Relaxed structures: NbSi2

Biaxial strain was applied to NbSi2 in the (001) plane. Positive strain is tensile. The atoms and the rest of the lattice relaxed, so that the only stress is the imposed one.

NbSi2 (I4/mmm), -0.5% biaxial strain in the (001) plane, relaxed in LDA (VASP):
{"group": "I4/mmm", "cell": {"a": 3.228, "c": 8.184}, "sites": [["Nb", "2a", 0, 0, 0], ["Si", "4e", 0, 0, 0.3314]]}

NbSi2 (I4/mmm), +0.5% biaxial strain in the (001) plane, relaxed in LDA (VASP):
{"group": "I4/mmm", "cell": {"a": 3.26, "c": 8.143}, "sites": [["Nb", "2a", 0, 0, 0], ["Si", "4e", 0, 0, 0.3324]]}

NbSi2 (I4/mmm), +1% biaxial strain in the (001) plane, relaxed in LDA (VASP):
{"group": "I4/mmm", "cell": {"a": 3.276, "c": 8.124}, "sites": [["Nb", "2a", 0, 0, 0], ["Si", "4e", 0, 0, 0.3329]]}

NbSi2 (I4/mmm), +1% biaxial strain in the (001) plane, other dimensions held, relaxed in LDA (VASP):
{"group": "I4/mmm", "cell": {"a": 3.276, "c": 8.163}, "sites": [["Nb", "2a", 0, 0, 0], ["Si", "4e", 0, 0, 0.3328]]}
